Relaxed structures: CdSn5O6

In CdSn5O6, one Sn atom in 15 (site 3 of 5) was replaced by Al, Pb or Bi. All runs used one cell of 36 atoms, in which the atoms and the lattice relaxed.

CdSn5O6 (P1), relaxed in r2SCAN+D3(BJ):
36
Lattice="3.3388 -2.6934 7.2018 -1.8153 5.3825 7.4114 -5.1545 -8.0762 0.2129" pbc="T T T"
Sn -2.84 -5.384 1.8
O -1.19 -4.076 2.378
O -1.191 -1.309 2.377
Sn 0.099 -0.001 3.45
Cd -2.113 -2.692 4.009
O -0.567 -4.075 5.019
O -0.565 -1.311 5.018
O -0.567 1.309 5.018
O -5.72 -4.003 5.23
Sn 1.025 -2.694 5.578
Sn -4.13 -5.386 5.79
Sn -0.895 -5.385 6.739
Sn -0.894 -0.001 6.738
Sn -6.049 -2.694 6.95
O 0.777 -4.035 7.304
O 0.777 -1.353 7.304
O -4.378 -6.727 7.516
O -4.378 -4.045 7.516
O -4.378 -1.343 7.515
O -4.378 1.339 7.514
Sn -2.687 -8.078 8.121
Sn -2.687 -2.694 8.12
Sn -2.687 2.69 8.118
Sn 0.499 -2.693 9.001
Sn -4.655 -5.386 9.213
O 2.149 -1.385 9.578
O -3.006 -6.695 9.791
O -3.006 -4.077 9.79
O -3.006 -1.311 9.79
Sn -1.716 -5.386 10.863
Sn -1.716 -0.002 10.862
Cd 1.226 -0.002 11.21
Cd -3.929 -2.694 11.422
O -2.382 -4.076 12.431
O -2.381 -1.313 12.431
Sn -0.791 -2.695 12.99

CdSn5O6 (P1), relaxed in rVV10:
36
Lattice="3.4267 -2.7649 7.4053 -1.8351 5.5289 7.6092 -5.2625 -8.2943 0.2048" pbc="T T T"
Sn -2.9 -5.529 1.845
O -1.216 -4.189 2.447
O -1.216 -1.341 2.447
Sn 0.11 0 3.548
Cd -2.098 -2.765 4.093
O -0.572 -4.184 5.15
O -0.572 -1.346 5.15
O -0.572 1.345 5.149
O -5.834 -4.111 5.354
Sn 1.059 -2.765 5.732
Sn -4.203 -5.53 5.937
Sn -0.891 -5.53 6.918
Sn -0.891 0 6.917
Sn -6.153 -2.765 7.122
O 0.807 -4.142 7.504
O 0.807 -1.388 7.504
O -4.456 -6.907 7.708
O -4.455 -4.153 7.708
O -4.455 -1.377 7.708
O -4.455 1.376 7.708
Sn -2.741 -8.295 8.338
Sn -2.74 -2.765 8.337
Sn -2.74 2.764 8.337
Sn 0.527 -2.765 9.25
Sn -4.735 -5.53 9.454
O 2.211 -1.424 9.852
O -3.051 -6.871 10.057
O -3.051 -4.189 10.056
O -3.051 -1.341 10.056
Sn -1.725 -5.53 11.157
Sn -1.725 -0.001 11.157
Cd 1.329 0 11.498
Cd -3.934 -2.765 11.703
O -2.408 -4.185 12.759
O -2.407 -1.346 12.759
Sn -0.776 -2.766 13.342

Al substituting for Sn (site 3 of 5) in CdSn5O6 (P1), 1 in 15, relaxed in r2SCAN+D3(BJ):
36
Lattice="3.4241 -2.6532 7.1776 -1.7359 5.3546 7.3492 -5.2306 -8.0517 0.1521" pbc="T T T"
O -2.616 -4.044 0.096
Sn -2.889 -5.315 1.826
O -1.371 -1.306 2.203
O -1.179 -4.092 2.264
Sn 0.073 0.001 3.202
Cd -2.099 -2.68 3.878
O -0.52 -1.32 4.826
O -0.551 -4.033 4.861
O -0.436 1.294 4.898
O -5.584 -4.021 5.181
Sn 1.105 -2.662 5.339
Sn -4.046 -5.477 5.636
Sn -3.988 0.008 5.744
Sn -0.825 -5.307 6.615
Sn -0.801 -0.025 6.58
Sn -5.929 -2.723 6.879
O 0.858 -4.001 7.067
O 0.895 -1.34 7.071
O -4.385 -6.682 7.416
O -4.189 -3.921 7.591
O -4.181 -1.412 7.58
Sn -2.646 2.665 7.948
Sn -2.699 -8.038 7.977
Al -3.315 -2.676 8.623
Sn 0.458 -2.65 8.754
Sn -4.636 -5.388 9.161
O 2.02 -1.327 9.468
O -2.947 -6.603 9.709
O -3.029 -3.987 9.84
O -3.045 -1.36 9.821
Sn -1.62 -5.312 10.749
Sn -1.602 -0.032 10.678
Cd 1.395 0.054 11.207
Cd -3.868 -2.668 11.745
O -2.123 -1.278 12.337
O -2.103 -4.047 12.424

Al substituting for Sn (site 3 of 5) in CdSn5O6 (P1), 1 in 15, relaxed in rVV10:
36
Lattice="3.5478 -2.7372 7.3575 -1.7426 5.4787 7.4899 -5.3744 -8.2691 0.1482" pbc="T T T"
Sn -2.968 -5.466 1.848
O -1.242 -4.204 2.325
O -1.385 -1.337 2.277
Sn 0.096 -0.004 3.3
Cd -2.069 -2.754 3.973
O -0.533 -4.153 4.981
O -0.499 -1.364 4.958
O -0.423 1.323 5.026
O -5.681 -4.137 5.265
Sn 1.15 -2.759 5.504
Sn -4.136 -5.633 5.777
Sn -0.819 -5.47 6.767
Sn -0.795 -0.044 6.751
Sn -6.057 -2.807 6.985
O 0.888 -4.135 7.276
O 0.93 -1.4 7.275
O 0.888 1.38 7.447
O -4.442 1.306 7.562
O -4.272 -1.506 7.71
O -4.285 -4.054 7.751
Sn -2.706 2.721 8.105
Sn -2.766 -8.28 8.156
Al -3.41 -2.776 8.774
Sn 0.517 -2.734 9.018
Sn -4.717 -5.555 9.373
O 2.14 -1.371 9.714
O -2.985 -6.788 9.934
O -3.056 -4.093 10.004
O -3.092 -1.433 9.971
Sn -1.593 -0.058 10.867
Sn -1.596 -5.464 10.953
Cd 1.566 0.049 11.462
Cd -3.858 -2.756 11.923
O -2.12 -1.34 12.562
O -2.127 -4.173 12.665
Sn -0.528 -2.748 13.173

Pb substituting for Sn (site 3 of 5) in CdSn5O6 (P1), 1 in 15, relaxed in r2SCAN+D3(BJ):
36
Lattice="3.3367 -2.7056 7.237 -1.83 5.4058 7.4546 -5.1657 -8.1109 0.2213" pbc="T T T"
O -2.561 -4.033 0.13
Sn -2.845 -5.403 1.828
O -1.186 -4.072 2.391
O -1.186 -1.313 2.392
Sn 0.098 -0.003 3.487
Cd -2.13 -2.704 4.006
O -0.595 1.314 5.048
O -0.597 -4.087 5.068
O -0.585 -1.318 5.052
O -5.772 -4.017 5.237
Sn 1.018 -2.704 5.603
Sn -4.174 -5.401 5.816
Sn -0.884 -5.427 6.785
Sn -0.884 0.02 6.763
Sn -6.064 -2.705 6.99
O 0.781 -4.044 7.331
O 0.778 -1.367 7.334
O -4.392 -6.776 7.54
O -4.45 -4.108 7.527
O -4.451 -1.296 7.56
Pb -2.594 -2.699 8.126
Sn -2.699 -8.11 8.17
Sn -2.696 2.694 8.171
Sn 0.546 -2.706 9.039
Sn -4.673 -5.416 9.251
O 2.151 -1.4 9.629
O -3.031 -6.748 9.829
O -3.048 -4.141 9.892
O -3.04 -1.273 9.918
Sn -1.75 -5.428 10.931
Sn -1.753 0.017 10.957
Cd 1.197 -0.002 11.246
Cd -3.933 -2.714 11.478
O -2.395 -4.106 12.501
O -2.403 -1.315 12.544
Sn -0.826 -2.709 13.083

Pb substituting for Sn (site 3 of 5) in CdSn5O6 (P1), 1 in 15, relaxed in rVV10:
36
Lattice="3.4346 -2.7768 7.4346 -1.8321 5.548 7.6342 -5.2593 -8.3202 0.2022" pbc="T T T"
O -2.614 -4.139 0.12
Sn -2.895 -5.543 1.864
O -1.203 -4.186 2.46
O -1.213 -1.339 2.46
Sn 0.117 -0.002 3.572
Cd -2.104 -2.773 4.094
O -0.588 -4.194 5.183
O -0.577 -1.35 5.174
O -0.589 1.351 5.168
O -5.854 -4.124 5.342
Sn 1.064 -2.773 5.753
Sn -4.213 -5.544 5.94
Sn -0.868 0.019 6.934
Sn -0.866 -5.565 6.952
Sn -6.144 -2.771 7.138
O 0.822 -4.146 7.525
O 0.816 -1.402 7.527
O -4.438 -6.95 7.709
O -4.492 -4.209 7.691
O -4.493 -1.33 7.731
Pb -2.629 -2.768 8.315
Sn -2.725 -8.323 8.361
Sn -2.731 2.77 8.37
Sn 0.578 -2.776 9.278
Sn -4.725 -5.554 9.464
O 2.225 -1.441 9.891
O -3.048 -6.916 10.066
O -3.06 -4.248 10.124
O -3.052 -1.305 10.151
Sn -1.728 -5.565 11.197
Sn -1.729 0.014 11.222
Cd 1.321 -0.002 11.524
Cd -3.9 -2.783 11.734
O -2.38 -4.204 12.8
O -2.394 -1.354 12.841
Sn -0.771 -2.776 13.407

Bi substituting for Sn (site 3 of 5) in CdSn5O6 (P1), 1 in 15, relaxed in r2SCAN+D3(BJ):
36
Lattice="3.494 -2.6921 7.1685 -1.7138 5.3672 7.2887 -5.261 -8.0932 0.1454" pbc="T T T"
Sn -2.918 -5.369 1.804
O -1.254 -4.076 2.336
O -1.25 -1.302 2.315
Sn 0.154 -0.004 3.31
Cd -2.067 -2.675 4.012
O -0.409 -1.33 4.915
O -0.465 1.29 4.94
O -0.46 -4.059 4.951
O -5.662 -4.044 5.081
Sn 1.168 -2.714 5.466
Sn -4.109 -5.456 5.627
Sn -0.775 -5.396 6.65
Sn -0.762 -0.027 6.622
Sn -6.027 -2.732 6.783
O 0.848 -6.751 7.248
O 0.898 -4.056 7.21
O 0.921 -1.38 7.195
O 0.858 1.313 7.239
O -4.333 -4.093 7.368
O -4.338 -1.377 7.381
Sn -2.641 2.655 7.947
Sn -2.683 -8.091 7.975
Bi -2.622 -2.722 7.997
Sn 0.648 -2.695 8.906
Sn -4.66 -5.421 9.096
O 2.24 -1.378 9.496
O -3.002 -6.697 9.64
O -3.005 -4.086 9.68
O -2.968 -1.315 9.664
Sn -1.573 0.011 10.638
Sn -1.593 -5.421 10.652
Cd 1.443 0.007 11.188
Cd -3.811 -2.692 11.383
O -2.169 -1.318 12.247
O -2.185 -4.097 12.263
Sn -0.598 -2.719 12.791

Bi substituting for Sn (site 3 of 5) in CdSn5O6 (P1), 1 in 15, relaxed in rVV10:
36
Lattice="3.6147 -2.7605 7.3543 -1.7208 5.5076 7.4537 -5.3983 -8.3083 0.1239" pbc="T T T"
Sn -2.99 -5.508 1.835
O -1.3 -4.182 2.392
O -1.287 -1.329 2.367
Sn 0.164 -0.001 3.378
Cd -2.047 -2.741 4.087
O -0.4 -1.363 5.026
O -0.457 -4.163 5.065
O -0.448 1.327 5.058
O -5.766 -4.153 5.177
Sn 1.211 -2.787 5.601
Sn -4.185 -5.614 5.74
Sn -0.761 -5.538 6.804
Sn -0.747 -0.033 6.781
Sn -6.137 -2.808 6.913
O 0.897 -6.939 7.413
O 0.939 -4.17 7.39
O 0.964 -1.425 7.372
O 0.907 1.343 7.423
O -4.396 -4.205 7.527
O -4.408 -1.43 7.532
Sn -2.697 2.727 8.118
Sn -2.745 -8.31 8.151
Bi -2.695 -2.796 8.18
Sn 0.685 -2.765 9.132
Sn -4.736 -5.568 9.303
O 2.31 -1.407 9.743
O -3.04 -6.864 9.868
O -3.043 -4.184 9.899
O -3.011 -1.352 9.874
Sn -1.578 -5.56 10.889
Sn -1.563 0.016 10.868
Cd 1.594 0.017 11.46
Cd -3.8 -2.761 11.629
O -2.185 -4.2 12.542
O -2.16 -1.351 12.514
Sn -0.553 -2.785 13.077
